Relaxed structures: SiC

The amount of Ni in SiC was varied, by putting it in place of one Si atom (site 1 of 2) in cells of 32 and 8 atoms. In each cell the atoms and the lattice relaxed.

SiC (P63mc), relaxed in r2SCAN50 (VASP):
{"group": "P6_3mc", "cell": {"a": 3.048, "c": 9.98}, "sites": [["C", "2a", 0, 0, 0.1874], ["C", "2b", "1/3", "2/3", 0.4381], ["Si", "2a", 0, 0, 0.5], ["Si", "2b", "1/3", "2/3", 0.2501]]}

Ni substituting for Si (site 1 of 2) in SiC (P63mc), 6.25% Ni, relaxed in r2SCAN (VASP):
{"group": "P3m1", "cell": {"a": 6.162, "c": 10.085}, "sites": [["C", "1a", 0, 0, 0.191], ["C", "1a", 0, 0, 0.6883], ["C", "1b", "1/3", "2/3", 0.9382], ["C", "1c", "2/3", "1/3", 0.4381], ["C", "3d", 0.0001, 0.5001, 0.1884], ["C", "3d", 0.001, 0.5005, 0.6865], ["C", "3d", 0.1665, 0.3331, 0.4379], ["C", "3d", 0.3474, 0.1737, 0.9371], ["Ni", "1a", 0, 0, 0.997], ["Si", "1a", 0, 0, 0.4997], ["Si", "1b", "1/3", "2/3", 0.7498], ["Si", "1c", "2/3", "1/3", 0.2503], ["Si", "3d", 0.0003, 0.5002, 0.4993], ["Si", "3d", 0.0026, 0.5013, 0.0023], ["Si", "3d", 0.1668, 0.3337, 0.2492], ["Si", "3d", 0.3351, 0.1676, 0.7497]]}

Ni substituting for Si (site 1 of 2) in SiC (P63mc), 6.25% Ni, relaxed in PBEsol (VASP):
{"group": "P3m1", "cell": {"a": 6.164, "c": 10.093}, "sites": [["C", "1a", 0, 0, 0.1905], ["C", "1a", 0, 0, 0.6877], ["C", "1b", "1/3", "2/3", 0.9381], ["C", "1c", "2/3", "1/3", 0.4382], ["C", "3d", 0, 0.5, 0.1885], ["C", "3d", 0.001, 0.5005, 0.6866], ["C", "3d", 0.1665, 0.3331, 0.4378], ["C", "3d", 0.3447, 0.1723, 0.9373], ["Ni", "1a", 0, 0, 0.9979], ["Si", "1a", 0, 0, 0.4995], ["Si", "1b", "1/3", "2/3", 0.7498], ["Si", "1c", "2/3", "1/3", 0.2504], ["Si", "3d", 0.0004, 0.5002, 0.4993], ["Si", "3d", 0.0029, 0.5015, 0.0023], ["Si", "3d", 0.1668, 0.3336, 0.2491], ["Si", "3d", 0.3346, 0.1673, 0.7497]]}

Ni substituting for Si (site 1 of 2) in SiC (P63mc), 6.25% Ni, relaxed in TM (VASP):
{"group": "P3m1", "cell": {"a": 6.146, "c": 10.061}, "sites": [["C", "1a", 0, 0, 0.1909], ["C", "1a", 0, 0, 0.6881], ["C", "1b", "1/3", "2/3", 0.9381], ["C", "1c", "2/3", "1/3", 0.4382], ["C", "3d", 0.0001, 0.5, 0.1885], ["C", "3d", 0.0011, 0.5005, 0.6865], ["C", "3d", 0.1665, 0.333, 0.4378], ["C", "3d", 0.3472, 0.1736, 0.937], ["Ni", "1a", 0, 0, 0.9969], ["Si", "1a", 0, 0, 0.4997], ["Si", "1b", "1/3", "2/3", 0.7498], ["Si", "1c", "2/3", "1/3", 0.2505], ["Si", "3d", 0.0005, 0.5002, 0.4993], ["Si", "3d", 0.0031, 0.5015, 0.0025], ["Si", "3d", 0.1668, 0.3336, 0.2492], ["Si", "3d", 0.3351, 0.1676, 0.7497]]}

Ni substituting for Si (site 1 of 2) in SiC (P63mc), 6.25% Ni, relaxed in HSE06 (VASP):
{"group": "P3m1", "cell": {"a": 6.156, "c": 10.041}, "sites": [["C", "1a", 0, 0, 0.1871], ["C", "1a", 0, 0, 0.6892], ["C", "1b", "1/3", "2/3", 0.9385], ["C", "1c", "2/3", "1/3", 0.4382], ["C", "3d", 0.0002, 0.5001, 0.1888], ["C", "3d", 0.0009, 0.5005, 0.6868], ["C", "3d", 0.1662, 0.3324, 0.4378], ["C", "3d", 0.3493, 0.1747, 0.9379], ["Ni", "1a", 0, 0, 0.9944], ["Si", "1a", 0, 0, 0.5003], ["Si", "1b", "1/3", "2/3", 0.7501], ["Si", "1c", "2/3", "1/3", 0.2503], ["Si", "3d", 0.0001, 0.5001, 0.4992], ["Si", "3d", 0.003, 0.5015, 0.0026], ["Si", "3d", 0.1667, 0.3334, 0.2487], ["Si", "3d", 0.3355, 0.1677, 0.7502]]}

Ni substituting for Si (site 1 of 2) in SiC (P63mc), 6.25% Ni, relaxed in r2SCAN50 (VASP):
{"group": "P3m1", "cell": {"a": 6.11, "c": 9.979}, "sites": [["C", "1a", 0, 0, 0.186], ["C", "1a", 0, 0, 0.6899], ["C", "1b", "1/3", "2/3", 0.9385], ["C", "1c", "2/3", "1/3", 0.4382], ["C", "3d", 0.0005, 0.5003, 0.189], ["C", "3d", 0.001, 0.5005, 0.6865], ["C", "3d", 0.1662, 0.3325, 0.438], ["C", "3d", 0.3535, 0.1768, 0.9369], ["Ni", "1a", 0, 0, 0.9958], ["Si", "1a", 0, 0, 0.5004], ["Si", "1b", "1/3", "2/3", 0.75], ["Si", "1c", "2/3", "1/3", 0.2503], ["Si", "3d", 0.0004, 0.5002, 0.4991], ["Si", "3d", 0.0039, 0.5019, 0.0033], ["Si", "3d", 0.166, 0.3321, 0.2493], ["Si", "3d", 0.3363, 0.1682, 0.7496]]}

Ni substituting for Si (site 1 of 2) in SiC (P63mc), 6.25% Ni, relaxed in LDA (SIESTA):
{"group": "P3m1", "cell": {"a": 6.147, "c": 10.066}, "sites": [["C", "1a", 0, 0, 0.1899], ["C", "1a", 0, 0, 0.6876], ["C", "1b", "1/3", "2/3", 0.9382], ["C", "1c", "2/3", "1/3", 0.4381], ["C", "3d", 0, 0.5, 0.1885], ["C", "3d", 0.001, 0.5005, 0.6867], ["C", "3d", 0.1665, 0.3331, 0.4377], ["C", "3d", 0.3437, 0.1718, 0.9375], ["Ni", "1a", 0, 0, 0.9977], ["Si", "1a", 0, 0, 0.4995], ["Si", "1b", "1/3", "2/3", 0.75], ["Si", "1c", "2/3", "1/3", 0.2503], ["Si", "3d", 0.0004, 0.5002, 0.4994], ["Si", "3d", 0.003, 0.5015, 0.0024], ["Si", "3d", 0.1668, 0.3337, 0.2491], ["Si", "3d", 0.3345, 0.1672, 0.7497]]}

Ni substituting for Si (site 1 of 2) in SiC (P63mc), 25% Ni, relaxed in r2SCAN (VASP):
8
Lattice="3.0678 0 0 -1.5339 2.6568 0 0 0 10.1548" pbc="T T T"
Ni 0 0 0.009
C 0 0 1.988
Si 0 1.771 2.527
C 0 1.771 4.454
Si 0 0 5.054
C 0 0 6.963
Si 1.534 0.886 7.588
C 1.534 0.886 9.507

Ni substituting for Si (site 1 of 2) in SiC (P63mc), 25% Ni, relaxed in PBEsol (VASP):
8
Lattice="3.0685 0 0 -1.5343 2.6574 0 0 0 10.1269" pbc="T T T"
Ni 0 0 0.009
C 0 0 1.968
Si 0 1.772 2.512
C 0 1.772 4.436
Si 0 0 5.039
C 0 0 6.948
Si 1.534 0.886 7.575
C 1.534 0.886 9.498

Ni substituting for Si (site 1 of 2) in SiC (P63mc), 25% Ni, relaxed in TM (VASP):
8
Lattice="3.0575 0 0 -1.5287 2.6479 0 0 0 10.1371" pbc="T T T"
Ni 0 0 0.021
C 0 0 1.988
Si 0 1.765 2.526
C 0 1.765 4.444
Si 0 0 5.044
C 0 0 6.946
Si 1.529 0.883 7.572
C 1.529 0.883 9.483

Ni substituting for Si (site 1 of 2) in SiC (P63mc), 25% Ni, relaxed in HSE06 (VASP):
8
Lattice="3.0491 0 0 -1.5246 2.6406 0 0 0 10.1998" pbc="T T T"
Ni 0 0 0.031
C 0 0 2.01
Si 0 1.76 2.555
C 0 1.76 4.475
Si 0 0 5.078
C 0 0 6.982
Si 1.525 0.88 7.607
C 1.525 0.88 9.521

Ni substituting for Si (site 1 of 2) in SiC (P63mc), 25% Ni, relaxed in LDA (SIESTA):
8
Lattice="3.0587 0 0 -1.5293 2.6489 0 0 0 10.0924" pbc="T T T"
Ni 0 0 0.01
C 0 0 1.954
Si 0 1.766 2.504
C 0 1.766 4.419
Si 0 0 5.023
C 0 0 6.924
Si 1.529 0.883 7.551
C 1.529 0.883 9.473
